Relaxed structures: AuAg2CuIn12

Biaxial strain was applied to AuAg2CuIn12 in the (100) plane. Positive strain is tensile. Indices refer to the conventional cell of the ordered crystal (Pmm2). The atoms and the rest of the lattice relaxed, so that the only stress is the imposed one.

AuAg2CuIn12 (Pmm2), unstable to distortion according to a learned potential, relaxed in PBEsol (VASP):
{"group": "Pmm2", "cell": {"a": 4.679, "b": 5.92, "c": 13.756}, "sites": [["Ag", "1a", 0, 0, 0.0226], ["Ag", "1b", 0, 0.5, 0.7264], ["Au", "1d", 0.5, 0.5, 0.2298], ["Cu", "1c", 0.5, 0, 0.5252], ["In", "1a", 0, 0, 0.8197], ["In", "1b", 0, 0.5, 0.9279], ["In", "1c", 0.5, 0, 0.3334], ["In", "1d", 0.5, 0.5, 0.4307], ["In", "2g", 0, 0.2426, 0.213], ["In", "2g", 0, 0.2487, 0.5365], ["In", "2h", 0.5, 0.2426, 0.701], ["In", "2h", 0.5, 0.2568, 0.0416]]}

AuAg2CuIn12 (Pmm2), -1.6% biaxial strain in the (100) plane, relaxed in r2SCAN (VASP):
{"group": "Pmm2", "cell": {"a": 4.758, "b": 5.878, "c": 13.775}, "sites": [["Ag", "1a", 0, 0, 0.022], ["Ag", "1b", 0, 0.5, 0.7272], ["Au", "1d", 0.5, 0.5, 0.2307], ["Cu", "1c", 0.5, 0, 0.5241], ["In", "1a", 0, 0, 0.8183], ["In", "1b", 0, 0.5, 0.9294], ["In", "1c", 0.5, 0, 0.332], ["In", "1d", 0.5, 0.5, 0.4322], ["In", "2g", 0, 0.2436, 0.2135], ["In", "2g", 0, 0.2488, 0.5363], ["In", "2h", 0.5, 0.2436, 0.7008], ["In", "2h", 0.5, 0.256, 0.0413]]}

AuAg2CuIn12 (Pmm2), -1.6% biaxial strain in the (100) plane, relaxed in PBEsol (VASP):
{"group": "Pmm2", "cell": {"a": 4.754, "b": 5.825, "c": 13.536}, "sites": [["Ag", "1a", 0, 0, 0.0226], ["Ag", "1b", 0, 0.5, 0.7265], ["Au", "1d", 0.5, 0.5, 0.2307], ["Cu", "1c", 0.5, 0, 0.5244], ["In", "1a", 0, 0, 0.8174], ["In", "1b", 0, 0.5, 0.9304], ["In", "1c", 0.5, 0, 0.3305], ["In", "1d", 0.5, 0.5, 0.4345], ["In", "2g", 0, 0.2446, 0.214], ["In", "2g", 0, 0.2478, 0.5354], ["In", "2h", 0.5, 0.245, 0.7017], ["In", "2h", 0.5, 0.2547, 0.0404]]}

AuAg2CuIn12 (Pmm2), -0.8% biaxial strain in the (100) plane, relaxed in r2SCAN (VASP):
{"group": "Pmm2", "cell": {"a": 4.722, "b": 5.926, "c": 13.887}, "sites": [["Ag", "1a", 0, 0, 0.022], ["Ag", "1b", 0, 0.5, 0.7273], ["Au", "1d", 0.5, 0.5, 0.2302], ["Cu", "1c", 0.5, 0, 0.5244], ["In", "1a", 0, 0, 0.8194], ["In", "1b", 0, 0.5, 0.9283], ["In", "1c", 0.5, 0, 0.3333], ["In", "1d", 0.5, 0.5, 0.4304], ["In", "2g", 0, 0.2426, 0.2132], ["In", "2g", 0, 0.2492, 0.5368], ["In", "2h", 0.5, 0.2424, 0.7005], ["In", "2h", 0.5, 0.2571, 0.0419]]}

AuAg2CuIn12 (Pmm2), -0.8% biaxial strain in the (100) plane, relaxed in PBEsol (VASP):
{"group": "Pmm2", "cell": {"a": 4.717, "b": 5.873, "c": 13.647}, "sites": [["Ag", "1a", 0, 0, 0.0224], ["Ag", "1b", 0, 0.5, 0.7266], ["Au", "1d", 0.5, 0.5, 0.2304], ["Cu", "1c", 0.5, 0, 0.5247], ["In", "1a", 0, 0, 0.8185], ["In", "1b", 0, 0.5, 0.9293], ["In", "1c", 0.5, 0, 0.3319], ["In", "1d", 0.5, 0.5, 0.4326], ["In", "2g", 0, 0.2436, 0.2133], ["In", "2g", 0, 0.2482, 0.5361], ["In", "2h", 0.5, 0.2438, 0.7013], ["In", "2h", 0.5, 0.2558, 0.041]]}

AuAg2CuIn12 (Pmm2), +0.8% biaxial strain in the (100) plane, relaxed in r2SCAN (VASP):
{"group": "Pmm2", "cell": {"a": 4.646, "b": 6.021, "c": 14.111}, "sites": [["Ag", "1a", 0, 0, 0.0223], ["Ag", "1b", 0, 0.5, 0.7271], ["Au", "1d", 0.5, 0.5, 0.229], ["Cu", "1c", 0.5, 0, 0.5251], ["In", "1a", 0, 0, 0.8214], ["In", "1b", 0, 0.5, 0.926], ["In", "1c", 0.5, 0, 0.3363], ["In", "1d", 0.5, 0.5, 0.4269], ["In", "2g", 0, 0.2404, 0.2131], ["In", "2g", 0, 0.2502, 0.5371], ["In", "2h", 0.5, 0.24, 0.6993], ["In", "2h", 0.5, 0.2593, 0.0435]]}

AuAg2CuIn12 (Pmm2), +0.8% biaxial strain in the (100) plane, relaxed in PBEsol (VASP):
{"group": "Pmm2", "cell": {"a": 4.638, "b": 5.967, "c": 13.867}, "sites": [["Ag", "1a", 0, 0, 0.0229], ["Ag", "1b", 0, 0.5, 0.7261], ["Au", "1d", 0.5, 0.5, 0.2288], ["Cu", "1c", 0.5, 0, 0.526], ["In", "1a", 0, 0, 0.8209], ["In", "1b", 0, 0.5, 0.9264], ["In", "1c", 0.5, 0, 0.3354], ["In", "1d", 0.5, 0.5, 0.4285], ["In", "2g", 0, 0.2411, 0.2132], ["In", "2g", 0, 0.2496, 0.5366], ["In", "2h", 0.5, 0.2412, 0.7006], ["In", "2h", 0.5, 0.258, 0.0421]]}

AuAg2CuIn12 (Pmm2), +1.6% biaxial strain in the (100) plane, relaxed in r2SCAN (VASP):
{"group": "Pmm2", "cell": {"a": 4.613, "b": 6.069, "c": 14.223}, "sites": [["Ag", "1a", 0, 0, 0.0221], ["Ag", "1b", 0, 0.5, 0.7272], ["Au", "1d", 0.5, 0.5, 0.2289], ["Cu", "1c", 0.5, 0, 0.5254], ["In", "1a", 0, 0, 0.822], ["In", "1b", 0, 0.5, 0.9252], ["In", "1c", 0.5, 0, 0.3375], ["In", "1d", 0.5, 0.5, 0.4256], ["In", "2g", 0, 0.2395, 0.2129], ["In", "2g", 0, 0.2506, 0.5372], ["In", "2h", 0.5, 0.2391, 0.6985], ["In", "2h", 0.5, 0.2602, 0.0444]]}

AuAg2CuIn12 (Pmm2), +1.6% biaxial strain in the (100) plane, relaxed in PBEsol (VASP):
{"group": "Pmm2", "cell": {"a": 4.603, "b": 6.015, "c": 13.977}, "sites": [["Ag", "1a", 0, 0, 0.0227], ["Ag", "1b", 0, 0.5, 0.7262], ["Au", "1d", 0.5, 0.5, 0.2284], ["Cu", "1c", 0.5, 0, 0.5264], ["In", "1a", 0, 0, 0.8216], ["In", "1b", 0, 0.5, 0.9254], ["In", "1c", 0.5, 0, 0.3368], ["In", "1d", 0.5, 0.5, 0.427], ["In", "2g", 0, 0.2401, 0.2132], ["In", "2g", 0, 0.25, 0.5367], ["In", "2h", 0.5, 0.2403, 0.6997], ["In", "2h", 0.5, 0.259, 0.0431]]}

AuAg2CuIn12 (Pmm2), +1.6% biaxial strain in the (100) plane, other dimensions held, relaxed in r2SCAN (VASP):
{"group": "Pmm2", "cell": {"a": 4.682, "b": 6.069, "c": 14.223}, "sites": [["Ag", "1a", 0, 0, 0.0223], ["Ag", "1b", 0, 0.5, 0.7271], ["Au", "1d", 0.5, 0.5, 0.2289], ["Cu", "1c", 0.5, 0, 0.5252], ["In", "1a", 0, 0, 0.8214], ["In", "1b", 0, 0.5, 0.9261], ["In", "1c", 0.5, 0, 0.3366], ["In", "1d", 0.5, 0.5, 0.4262], ["In", "2g", 0, 0.241, 0.2127], ["In", "2g", 0, 0.2498, 0.5375], ["In", "2h", 0.5, 0.2401, 0.6987], ["In", "2h", 0.5, 0.2592, 0.0441]]}

AuAg2CuIn12 (Pmm2), +1.6% biaxial strain in the (100) plane, other dimensions held, relaxed in PBEsol (VASP):
{"group": "Pmm2", "cell": {"a": 4.679, "b": 6.015, "c": 13.977}, "sites": [["Ag", "1a", 0, 0, 0.0226], ["Ag", "1b", 0, 0.5, 0.7263], ["Au", "1d", 0.5, 0.5, 0.2292], ["Cu", "1c", 0.5, 0, 0.5257], ["In", "1a", 0, 0, 0.8208], ["In", "1b", 0, 0.5, 0.9267], ["In", "1c", 0.5, 0, 0.3353], ["In", "1d", 0.5, 0.5, 0.4284], ["In", "2g", 0, 0.2417, 0.2125], ["In", "2g", 0, 0.249, 0.5371], ["In", "2h", 0.5, 0.2413, 0.6997], ["In", "2h", 0.5, 0.2579, 0.0432]]}
